Magnetic moments of Cu4CrMn3O8 (R-3m)

The starting structure is that of Cu4VFe3O8 (R-3m), with V replaced by Cr, and Fe replaced by Mn.

VASP relaxed the atoms and the lattice in PBE+U, with PBE PAW potentials (O, Cr_pv, Mn_pv, Cu), a 520 eV cutoff, Gaussian smearing of 0.05 eV, U = 3.7 eV on Cr d, U = 3.9 eV on Mn d and 8×8×8 k-points along the computed cell's own vectors. r2SCAN was run once at that geometry, with no U, from the same starting spins. Its potential for Cr has the 3p shell in the core. The spins are collinear and spin–orbit coupling is left out, so no moment has an orbital part. An atom's moment is the part within a sphere round it, so the atoms' moments needn't add up to the cell's. In a test, such moments on V to Ni lay typically 0.2 to 0.4 μB from measured ordered moments. In a test, a search of spin orders like the one below ended with antiparallel spins for three in four known antiferromagnets, and with parallel ones for seven in eight ferromagnets.

Computing times, on virtual CPUs of a shared Intel Xeon server
Method | k-points | Work | Runs | Total CPU time
PBE+U (VASP) | 8×8×8 | 1 cell of 16 atoms, relaxed | 5 | 20 h
r2SCAN (VASP) | 8×8×8 | 1 cell of 16 atoms, fixed geometry | 1 | 2.2 h
A total includes any relaxation, mostly from another method's geometry, and further runs for band edges, spin states, other properties or references, whose cells and meshes can differ.

A machine-learned potential finds that the relaxed structure, once disturbed, distorts and gains about 19 meV per atom or more. In a metal, r2SCAN tends to overstate moments. The PBE+U formation energy is against the pure elements, each relaxed by the same method but with no U on Cr or Mn. It includes the fitted corrections of Wang et al. (2021) that the Materials Project uses: −0.687 eV for each O, −1.999 eV for each Cr and −1.668 eV for each Mn. In a test on known compounds, such values lay typically 0.05 eV per atom from measured enthalpies, and over 0.18 in one case of ten. It doesn't show whether the crystal is stable against other compounds.

Property | Method and value
Net spin moment of the 16-atom cell | PBE+U gives 15.00 μB, r2SCAN gives 15.00 μB
Formation energy | PBE+U gives −1.576 eV/atom
Volume | PBE+U gives 12.04 Å³ per atom

In PBE+U the state given has parallel spins, and no gap or one of under 0.1 eV. Its spins started with sizes of 4 μB on Cr, 5 μB on Mn and 1 μB on Cu. The crystal was first relaxed from a start with parallel spins, and two other patterns of signs were then tried at that geometry. The first state is the one given. The nearest other had antiparallel spins that don't cancel, with a net moment of 0.99 μB for this cell, and lay 2 meV per atom of Cr or Mn above it. So small a difference leaves the true order open. The relaxation kept the symmetry of the atoms and their starting spins. Any distortions of under 0.02 Å were then averaged out.

The crystal is trigonal, R-3m (No. 166, hexagonal axes), with a = 3.121 Å, c = 68.477 Å. These and the sites are of the conventional cell, and the computed one has 16 atoms.

Element | Site | Position | Spin moment in PBE+U (μB) | Spin moment in r2SCAN (μB)
O | 6c | 0, 0, 0.1524 | −0.05 | −0.02
O | 6c | 0, 0, 0.4018 | −0.10 | −0.03
O | 6c | 0, 0, 0.3484 | −0.10 | −0.03
O | 6c | 0, 0, 0.0986 | −0.10 | −0.03
Cr | 3b | 0, 0, 1/2 | 3.01 | 2.96
Mn | 6c | 0, 0, 0.2498 | 4.18 | 3.95
Mn | 3a | 0, 0, 0 | 4.18 | 3.96
Cu | 6c | 0, 0, 0.1253 | −0.06 | −0.02
Cu | 6c | 0, 0, 0.3751 | −0.11 | −0.05